Relaxed structures: ZnSnP2

In ZnSnP2, one P atom in 16 was replaced by Si, Ge or Te. All runs used one cell of 32 atoms, in which the atoms and the lattice relaxed.

ZnSnP2 (P-4m2), relaxed in PBE:
{"group": "P-4m2", "cell": {"a": 4.042, "c": 5.683}, "sites": [["P", "2g", 0, 0.5, 0.7738], ["Sn", "1c", 0.5, 0.5, 0.5], ["Zn", "1a", 0, 0, 0]]}

Si substituting for P in ZnSnP2 (P-4m2), 1 in 16, relaxed in PBE:
{"group": "Fmm2", "cell": {"a": 16.159, "b": 16.208, "c": 11.379}, "sites": [["P", "4a", 0, 0, 0.739], ["P", "8b", 0.25, 0.25, 0.2379], ["P", "8c", 0, 0.2491, 0.7408], ["P", "8d", 0.2493, 0, 0.7393], ["P", "16e", 0.1247, 0.1257, 0.5129], ["P", "16e", 0.1257, 0.1253, 0.012], ["Si", "4a", 0, 0, 0.2296], ["Sn", "8c", 0, 0.1231, 0.373], ["Sn", "8c", 0, 0.1244, 0.8758], ["Sn", "16e", 0.2491, 0.1256, 0.3753], ["Zn", "8d", 0.1246, 0, 0.6238], ["Zn", "8d", 0.1278, 0, 0.1221], ["Zn", "16e", 0.1243, 0.25, 0.1264]]}

Ge substituting for P in ZnSnP2 (P-4m2), 1 in 16, relaxed in PBE:
{"group": "Fmm2", "cell": {"a": 16.177, "b": 16.235, "c": 11.396}, "sites": [["Ge", "4a", 0, 0, 0.2256], ["P", "4a", 0, 0, 0.7392], ["P", "8b", 0.25, 0.25, 0.2378], ["P", "8c", 0, 0.2488, 0.7415], ["P", "8d", 0.2487, 0, 0.7404], ["P", "16e", 0.1248, 0.1258, 0.5135], ["P", "16e", 0.1259, 0.1258, 0.0117], ["Sn", "8c", 0, 0.1238, 0.3741], ["Sn", "8c", 0, 0.1241, 0.8758], ["Sn", "16e", 0.2489, 0.126, 0.3754], ["Zn", "8d", 0.1244, 0, 0.624], ["Zn", "8d", 0.1318, 0, 0.1184], ["Zn", "16e", 0.1242, 0.2499, 0.6271]]}

Te substituting for P in ZnSnP2 (P-4m2), 1 in 16, relaxed in PBE:
{"group": "Fmm2", "cell": {"a": 16.287, "b": 16.468, "c": 11.435}, "sites": [["P", "4a", 0, 0, 0.5139], ["P", "8b", 0.25, 0.25, 0.0134], ["P", "8c", 0, 0.2468, 0.5109], ["P", "8d", 0.2473, 0, 0.5126], ["P", "16e", 0.1257, 0.1274, 0.735], ["P", "16e", 0.1267, 0.126, 0.2409], ["Sn", "8d", 0.1228, 0, 0.375], ["Sn", "8d", 0.1376, 0, 0.8608], ["Sn", "16e", 0.1263, 0.2497, 0.8758], ["Te", "4a", 0, 0, 0.0154], ["Zn", "8c", 0, 0.1238, 0.6235], ["Zn", "8c", 0, 0.1409, 0.1409], ["Zn", "16e", 0.2495, 0.1257, 0.1223]]}
